W2AgNi (P4mm)

W2AgNi was modelled from W2AgCu (P4mm; itself made from TiCu by substitution) by replacing Cu by Ni.

Structure relaxed by PBEsol in the program VASP. Relaxed separately: the machine-learned potential MACE-MPA-0.

Computing times, on virtual CPUs of a shared server
Method | k-points | One run
PBEsol (VASP) | 12×12×7 | not given
r2SCAN (GPAW) | 12×12×7 | 3.3 min on 4 CPUs
MACE-MPA-0 | n/a | under 1 s on 1 CPU
One run is the wall time to compute the 4-atom cell from scratch, at fixed geometry with those k-points, plus any analysis of its bands, orbitals and charges, which differs between methods.

The properties listed below are for a state with no moment on Ni. The plasma energy is the unscreened one, from the bands' slopes on the Fermi surface, which was sampled on a fine grid of its own, and not on the k-mesh. It is not the plasmon's energy, which is shifted by transitions between bands. Among metals that have been measured, Drude fits to optical data mostly come within 10% of such values for simple and noble metals. They are up to about 40% lower for transition metals and their compounds, and lower still for strongly correlated ones. The mean over directions is a root mean square. Spin-orbit coupling can matter with W: in tests on metals with 5d elements, it lowered the plasma energy by 5% typically and 17% at most. The product ρλ of resistivity and mean free path follows from the Fermi surface alone, which was sampled on a fine grid of its own, and not on the k-mesh. It assumes one mean free path λ for all electrons, and gives neither ρ nor λ by itself. The smaller it is, the less resistivity a thin film's or wire's surfaces add. As a guide to real films it is rough: among metals that have been measured, fits to resistivity against thickness match it for some, and are larger for most, at times tenfold. The mean over directions is a harmonic one. Spin-orbit coupling can matter with W: in tests on W and Pt, it raised ρλ by 10 to 25%.

data_W2AgNi
_symmetry_space_group_name_H-M 'P4mm'
_symmetry_Int_Tables_number 99
_cell_length_a 3.191
_cell_length_b 3.191
_cell_length_c 5.766
_cell_angle_alpha 90
_cell_angle_beta 90
_cell_angle_gamma 90
loop_
_atom_site_label
_atom_site_fract_x
_atom_site_fract_y
_atom_site_fract_z
Ni1 0.5 0.5 0.1325
Ag1 0 0 0.896
W1 0 0 0.3649
W2 0.5 0.5 0.6066

At 0 K, PBEsol finds no imaginary vibration at the zone centre, though MACE-MPA-0 finds a vibration that is very soft or unstable. In PBEsol it is unstable against its elements.

Property | Method and value
Formation energy (eV/atom) | PBEsol gives 0.380, MACE-MPA-0 gives 0.393
Volume per atom (Å³) | PBEsol gives 14.68, MACE-MPA-0 gives 15.20
Drude plasma energy (mean over directions), in eV | PBEsol gives 3.81
Resistivity times mean free path, ρλ (mean over directions), in 10⁻¹⁶ Ω m² | PBEsol gives 11.8

It has no band gap in PBEsol, and the states at the Fermi level are mainly W d and Ni d. The force field EAM has no result, as it relaxes the parent to another structure.